CoRuNi2Si4 (P4mm)

This crystal was modelled from CoPtNi2Si4 (Pmm2; itself made from NiSi by substitution) by replacing Pt by Ru.

PBEsol: plane-wave DFT (VASP), gave the structure
PET-OMat-S: machine-learned potential, relaxed for itself

Computing times, on virtual CPUs of a shared AMD EPYC server
Method | k-points | One run
PBEsol (VASP) | 12×12×4 | 2.3 min on 2 CPUs
r2SCAN (VASP) | 12×12×4 | 5.4 min on 4 CPUs
OFR2 (VASP) | 12×12×4 | 2.4 min on 4 CPUs
RPA@r2SCAN (VASP) | n/a | 84 min on 16 CPUs
PET-OMat-S | n/a | under 1 s on 1 CPU
One run is the wall time to compute the 8-atom cell from scratch, at fixed geometry with those k-points, plus any analysis of its bands, orbitals and charges, which differs between methods. The RPA's time for a cell covers about twenty starts of its program, on the primitive cell and several k-meshes, which count as one run.

The properties listed below are for a state with no moment on Co or Ni. The density of states is a broadened average over interpolated bands, and can be 20% or more from the value at the Fermi level itself. A review of the runs doubts the density of states, as the average over energy may be far from the value at the Fermi level itself, and can even change the other way.

The crystal is tetragonal (P4mm). Its primitive cell in JSON:
{"lattice_angstrom": [[3.0916, 0.0, 0.0], [0.0, 3.0916, 0.0], [0.0, 0.0, 9.7611]], "species": ["Si", "Si", "Si", "Si", "Co", "Ni", "Ni", "Ru"], "fractional": [[0.0, 0.0, 0.0641], [0.5, 0.5, 0.4307], [0.0, 0.0, 0.5841], [0.5, 0.5, 0.9103], [0.5, 0.5, 0.6691], [0.0, 0.0, 0.3469], [0.0, 0.0, 0.8264], [0.5, 0.5, 0.1684]]}

Property | Method and value
Formation energy (eV/atom) | PBEsol gives −0.562, PET-OMat-S gives −0.466
Volume per atom (Å³) | PBEsol gives 11.66, PET-OMat-S gives 11.98
Bulk modulus (GPa) | PET-OMat-S gives 192
Density of states at E_F (states/eV per atom) | PBEsol gives 0.44

It has no band gap in PBEsol, and the states at the Fermi level are mainly Co d and Ni d. The tight-binding model GFN1-xTB disagrees on the volume per atom, giving 12.99 Å³.

At 0 K, PET-OMat-S finds it unstable, with imaginary vibration in a supercell of 32 atoms (down to 69i cm⁻¹). The RPA's numerical error is about 5 meV per atom in a crystal with a clear gap and 15 in one without, or at times three times that, so it doesn't resolve smaller differences. Its formation energies count from magnetic elements whose own energies can be 0.1 to 0.2 eV per atom off. In RPA@r2SCAN (VASP), at the PBEsol geometry and so with some strain energy, this crystal's formation energy from the elements is −0.354 eV/atom.